Relaxed structures: Nb3Si5C8

The amount of N in Nb3Si5C8 was varied, by putting it in place of one C atom (site 4 of 8) in cells of 48 and 16 atoms. In each cell the atoms and the lattice relaxed.

Nb3Si5C8 (P3m1), relaxed in HSE06:
{"group": "P3m1", "cell": {"a": 3.178, "c": 21.5}, "sites": [["C", "1a", 0, 0, 0.005], ["C", "1a", 0, 0, 0.2367], ["C", "1a", 0, 0, 0.4901], ["C", "1a", 0, 0, 0.7471], ["C", "1b", "1/3", "2/3", 0.1208], ["C", "1b", "1/3", "2/3", 0.6327], ["C", "1c", "2/3", "1/3", 0.3763], ["C", "1c", "2/3", "1/3", 0.8901], ["Nb", "1a", 0, 0, 0.3373], ["Nb", "1a", 0, 0, 0.5927], ["Nb", "1a", 0, 0, 0.8492], ["Si", "1a", 0, 0, 0.0942], ["Si", "1b", "1/3", "2/3", 0.2104], ["Si", "1b", "1/3", "2/3", 0.7239], ["Si", "1c", "2/3", "1/3", 0.4678], ["Si", "1c", "2/3", "1/3", 0.9776]]}

Nb3Si5C8 (P3m1), relaxed in HSEsol:
{"group": "P3m1", "cell": {"a": 3.165, "c": 21.402}, "sites": [["C", "1a", 0, 0, 0.005], ["C", "1a", 0, 0, 0.2369], ["C", "1a", 0, 0, 0.4901], ["C", "1a", 0, 0, 0.7471], ["C", "1b", "1/3", "2/3", 0.1208], ["C", "1b", "1/3", "2/3", 0.6327], ["C", "1c", "2/3", "1/3", 0.3763], ["C", "1c", "2/3", "1/3", 0.8899], ["Nb", "1a", 0, 0, 0.3374], ["Nb", "1a", 0, 0, 0.5926], ["Nb", "1a", 0, 0, 0.8491], ["Si", "1a", 0, 0, 0.0943], ["Si", "1b", "1/3", "2/3", 0.2106], ["Si", "1b", "1/3", "2/3", 0.7239], ["Si", "1c", "2/3", "1/3", 0.4678], ["Si", "1c", "2/3", "1/3", 0.9776]]}

N substituting for C (site 4 of 8) in Nb3Si5C8 (P3m1), 4.17% N, relaxed in r2SCAN:
{"group": "P31m", "cell": {"a": 5.498, "c": 21.647}, "sites": [["C", "1a", 0, 0, 0.2353], ["C", "1a", 0, 0, 0.4907], ["C", "1a", 0, 0, 0.7457], ["C", "2b", "1/3", "2/3", 0.0061], ["C", "2b", "1/3", "2/3", 0.235], ["C", "2b", "1/3", "2/3", 0.4903], ["C", "2b", "1/3", "2/3", 0.747], ["C", "3c", 0, 0.332, 0.1198], ["C", "3c", 0, 0.3345, 0.6332], ["C", "3c", 0, 0.667, 0.3772], ["C", "3c", 0, 0.6707, 0.8921], ["N", "1a", 0, 0, 0.0069], ["Nb", "1a", 0, 0, 0.3368], ["Nb", "1a", 0, 0, 0.5929], ["Nb", "1a", 0, 0, 0.8482], ["Nb", "2b", "1/3", "2/3", 0.337], ["Nb", "2b", "1/3", "2/3", 0.5922], ["Nb", "2b", "1/3", "2/3", 0.8489], ["Si", "1a", 0, 0, 0.0956], ["Si", "2b", "1/3", "2/3", 0.0946], ["Si", "3c", 0, 0.3331, 0.2105], ["Si", "3c", 0, 0.3335, 0.7239], ["Si", "3c", 0, 0.6644, 0.9764], ["Si", "3c", 0, 0.6671, 0.4674]]}

N substituting for C (site 4 of 8) in Nb3Si5C8 (P3m1), 4.17% N, relaxed in PBEsol:
{"group": "P31m", "cell": {"a": 5.468, "c": 21.651}, "sites": [["C", "1a", 0, 0, 0.2542], ["C", "1a", 0, 0, 0.5091], ["C", "1a", 0, 0, 0.7642], ["C", "2b", "1/3", "2/3", 0.2527], ["C", "2b", "1/3", "2/3", 0.5095], ["C", "2b", "1/3", "2/3", 0.7646], ["C", "2b", "1/3", "2/3", 0.9935], ["C", "3c", 0, 0.3288, 0.1078], ["C", "3c", 0, 0.3332, 0.6228], ["C", "3c", 0, 0.6655, 0.3669], ["C", "3c", 0, 0.6679, 0.8797], ["N", "1a", 0, 0, 0.9926], ["Nb", "1a", 0, 0, 0.1527], ["Nb", "1a", 0, 0, 0.408], ["Nb", "1a", 0, 0, 0.6637], ["Nb", "2b", "1/3", "2/3", 0.1517], ["Nb", "2b", "1/3", "2/3", 0.4087], ["Nb", "2b", "1/3", "2/3", 0.6637], ["Si", "1a", 0, 0, 0.904], ["Si", "2b", "1/3", "2/3", 0.9051], ["Si", "3c", 0, 0.333, 0.5327], ["Si", "3c", 0, 0.3348, 0.0232], ["Si", "3c", 0, 0.6664, 0.2764], ["Si", "3c", 0, 0.667, 0.7894]]}

N substituting for C (site 4 of 8) in Nb3Si5C8 (P3m1), 12.5% N, relaxed in r2SCAN:
16
Lattice="3.1523 0 0 -1.5762 2.73 0 0 0 21.7974" pbc="T T T"
N 0 0 0.225
Si 0 0 2.11
C 0 1.82 2.597
Si 0 1.82 4.606
C 0 0 5.098
Nb 0 0 7.334
C 1.576 0.91 8.23
Si 1.576 0.91 10.174
C 0 0 10.696
Nb 0 0 12.899
C 0 1.82 13.789
Si 0 1.82 15.764
C 0 0 16.228
Nb 0 0 18.432
C 1.576 0.91 19.522
Si 1.576 0.91 21.269

N substituting for C (site 4 of 8) in Nb3Si5C8 (P3m1), 12.5% N, relaxed in PBEsol:
16
Lattice="3.1362 0 0 -1.5681 2.716 0 0 0 21.7848" pbc="T T T"
N 0 0 0.229
Si 0 0 2.114
C 0 1.811 2.605
Si 0 1.811 4.602
C 0 0 5.105
Nb 0 0 7.316
C 1.568 0.905 8.225
Si 1.568 0.905 10.167
C 0 0 10.693
Nb 0 0 12.875
C 0 1.811 13.786
Si 0 1.811 15.751
C 0 0 16.231
Nb 0 0 18.417
C 1.568 0.905 19.5
Si 1.568 0.905 21.261

N substituting for C (site 4 of 8) in Nb3Si5C8 (P3m1), 12.5% N, relaxed in HSE06:
16
Lattice="3.1443 0 0 -1.5722 2.723 0 0 0 21.6976" pbc="T T T"
N 0 0 0.221
Si 0 0 2.107
C 0 1.815 2.583
Si 0 1.815 4.591
C 0 0 5.076
Nb 0 0 7.305
C 1.572 0.908 8.181
Si 1.572 0.908 10.132
C 0 0 10.647
Nb 0 0 12.842
C 0 1.815 13.715
Si 0 1.815 15.705
C 0 0 16.155
Nb 0 0 18.348
C 1.572 0.908 19.428
Si 1.572 0.908 21.166

N substituting for C (site 4 of 8) in Nb3Si5C8 (P3m1), 12.5% N, relaxed in HSEsol:
16
Lattice="3.1303 0 0 -1.5652 2.711 0 0 0 21.6044" pbc="T T T"
N 0 0 0.222
Si 0 0 2.1
C 0 1.807 2.573
Si 0 1.807 4.572
C 0 0 5.056
Nb 0 0 7.271
C 1.565 0.904 8.146
Si 1.565 0.904 10.087
C 0 0 10.602
Nb 0 0 12.783
C 0 1.807 13.655
Si 0 1.807 15.638
C 0 0 16.086
Nb 0 0 18.267
C 1.565 0.904 19.341
Si 1.565 0.904 21.078
